Computed properties of AgHg2BSe3S (Pmn21)

This crystal was modelled from AgHg2BS4 (Pmn21) by replacing 75% of the S by Se in an ordered pattern.

Structure relaxed by HSE06 in our DFT code. Relaxed separately: r2SCAN (our DFT code) and the machine-learned potential PET-MAD-S 1.6.

Computing times, on virtual CPUs of a shared AMD EPYC server
Method | k-points | One run
HSE06 (our DFT code) | 3×3×3 | 63 s on 4 CPUs
r2SCAN (our DFT code) | 4×4×4 | 1.8 min on 2 CPUs
B3PW91 (VASP) | 2×2×2 | not given
PET-MAD-S 1.6 | n/a | under 1 s on 1 CPU
One run is the wall time to compute the 16-atom cell from scratch, at fixed geometry with those k-points, plus any analysis of its bands, orbitals and charges, which differs between methods. Semilocal runs correct the energies, forces and stresses of HSE06 (our DFT code) for a coarse k-mesh, and a single run's time leaves them out.

Spin-orbit coupling is left out of the properties listed below, though the crystal holds Hg. The formation energy's elemental references include the S8 molecule. The HSE06 k-mesh is coarse, which can put its gap about 0.05 eV off.

Property | Method and value
Band gap (eV) | HSE06 gives 1.03, r2SCAN gives 0.51
Formation energy (eV/atom) | HSE06 gives −0.256, r2SCAN gives −0.225, PET-MAD-S 1.6 gives −0.231
Volume per atom (Å³) | HSE06 gives 23.28, r2SCAN gives 23.27, PET-MAD-S 1.6 gives 23.30
Harmonic-mean electron mass (m_e) | r2SCAN gives 0.075

In HSE06 the gap is direct. LDA in the program VASP disagrees on the band gap, giving 0.05 eV. PBEsol in our DFT code disagrees on the band gap, giving 0.16 eV.

At 0 K, HSE06 finds no imaginary vibration at the zone centre, though PET-MAD-S 1.6 finds a vibration that is very soft or unstable. Its HSE06 energy of mixing from AgHg2BS4 and AgHg2BSe4 in the Pmn21 structure is −5 meV/atom.

data_AgHg2BSe3S
_symmetry_space_group_name_H-M 'Pmn21'
_symmetry_Int_Tables_number 31
_cell_length_a 8.114
_cell_length_b 6.957
_cell_length_c 6.599
_cell_angle_alpha 90
_cell_angle_beta 90
_cell_angle_gamma 90
loop_
_atom_site_label
_atom_site_fract_x
_atom_site_fract_y
_atom_site_fract_z
B1 0 0.1896 0.5201
Se1 0 0.9146 0.3952
S1 0 0.1932 0.8091
Se2 0.2141 0.3185 0.4138
Ag1 0 0.8685 0.9919
Hg1 0.2544 0.308 0.0153